Computed properties of Hf5NbCN5 (P3m1)

The starting structure is that of HfN (Fm-3m), with 1/6 of the Hf replaced by Nb and 1/6 of the N replaced by C in one ordered arrangement.

The geometry is from PBE (Quantum ESPRESSO, 45 Ry cutoff) under symmetry constraints. Values from the machine-learned potential PET-OMat-S follow a separate relaxation.

Computing times, on virtual CPUs of a shared Intel Xeon (Granite Rapids) server
Method | k-points | One run
PBE (Quantum ESPRESSO) | 12×12×2 | 4.1 min on 8 CPUs
r2SCAN (our DFT code) | 12×12×2 | not given
PET-OMat-S | n/a | under 1 s on 1 CPU
One run is the wall time to compute the 12-atom cell from scratch, at fixed geometry with those k-points, plus any analysis of its bands, orbitals and charges, which differs between methods.

The formation energy's elemental references include diamond-cubic C. The density of states is a broadened average over interpolated bands, and can be 20% or more from the value at the Fermi level itself. The k-mesh alone can make changes of about 3% in the density of states, so its trend here is hardly resolved.

The crystal is trigonal (P3m1). Its primitive cell in POSCAR format:
Hf5NbCN5
1.0
3.2162 0 0
-1.6081 -2.7853 0
0 0 -15.6903
C N Nb Hf
1 5 1 5
Direct
0.6667 0.3333 0.5812
0.3333 0.6667 0.9182
0 0 0.7526
0.3333 0.6667 0.4127
0 0 0.2485
0.6667 0.3333 0.0864
0.6667 0.3333 0.3305
0 0 0.0007
0.6667 0.3333 0.8359
0.3333 0.6667 0.665
0 0 0.4971
0.3333 0.6667 0.1712

Formation energy (eV/atom): PBE gives −1.506, PET-OMat-S gives −1.556
Volume per atom (Å³): PBE gives 11.71, PET-OMat-S gives 11.71
Bulk modulus (GPa): PET-OMat-S gives 255
Density of states within 0.4 eV of E_F (states/eV per atom): PBE gives 0.30

It has no band gap in PBE, and the states at the Fermi level are mainly Hf d and Nb d.

At 0 K, PET-OMat-S finds it unstable, with imaginary vibration in a supercell of 48 atoms (down to 154i cm⁻¹).